Relaxed structures: FePt3

In FePt3, every Fe atom was replaced by Sc or V. Each began in the structure of FePt3, and the atoms and the lattice relaxed within its symmetry.

VPt3 (Pm-3m), held on the lattice of FePt3, spin-polarized, relaxed in PBEsol (VASP):
{"group": "Pm-3m", "cell": {"a": 3.856}, "sites": [["Pt", "3c", 0, 0.5, 0.5], ["V", "1a", 0, 0, 0]]}
